Computed properties of Ga5P2AsSb2 (I-4m2)

Ga5P2AsSb2 was modelled from In5P2AsSb2 (I-4m2; itself made from InP by substitution) by replacing In by Ga.

How was it computed?
r2SCAN: meta-GGA DFT (our DFT code), gave the structure
HSE06: hybrid DFT (our DFT code), relaxed for itself
PBEsol: plane-wave DFT (our DFT code), relaxed for itself

Computing times, on virtual CPUs of a shared AMD EPYC server
Method | k-points | One run
r2SCAN (our DFT code) | 6×6×6 | 66 s on 1 CPU
r2SCAN (VASP) | 6×6×6 | not given
PBEsol (our DFT code) | 6×6×6 | 41 s on 1 CPU
r2SCAN+SOC (our DFT code) | 6×6×6 | 71 s on 2 CPUs
SCAN0 (VASP) | 4×4×4 | not given
HSE06 (our DFT code) | 4×4×4 | 86 s on 2 CPUs
One run is the wall time to compute the 10-atom cell from scratch, at fixed geometry with those k-points, plus any analysis of its bands, orbitals and charges, which differs between methods. Semilocal runs correct the energies, forces and stresses of HSE06 (our DFT code) for a coarse k-mesh, and a single run's time leaves them out.

Spin-orbit coupling is left out of the properties listed below, though the crystal holds Sb. The formation energy's elemental references include orthorhombic P. The hardness isn't simulated, but is estimated as 0.151 times the shear modulus, by Teter's empirical rule. In tests on known covalent crystals, that was typically within 20% of the measured hardness, and at times 50% off. It leaves out the hardening of real samples by alloying, dopants and other defects. The HSE06 k-mesh is coarse, which can put its gap about 0.1 eV off.

Where are the atoms?
The crystal is tetragonal, I-4m2 (No. 119), with a = 4.081 Å, c = 28.784 Å. Its sites are P 4f (1/2, 0, 0.1566); As 2c (0, 1/2, 1/4); Ga 4e (0, 0, 0.1115), 4e (0, 0, 0.2982), 2b (0, 0, 1/2); Sb 4f (0, 1/2, 0.0556).

What does the calculation predict?
Property | r2SCAN | HSE06 | PBEsol
Band gap (eV) | 0.69 | 1.02 | 0.27
Formation energy (eV/atom) | −0.335 | −0.344 | −0.221
Volume per atom (Å³) | 23.97 | 24.11 | 23.77
Bulk modulus (GPa) | n/a | n/a | 66
Vickers hardness estimate (GPa) | n/a | n/a | 6.0

In r2SCAN the gap is direct; the conduction edge is mainly Ga s and P s. SCAN0 typically makes a semiconductor's gap 0.7 eV too wide. The hybrid SCAN0 in the program VASP disagrees on the band gap, giving 1.73 eV.

What is known of its stability?
At 0 K, r2SCAN finds no imaginary vibration at the zone centre.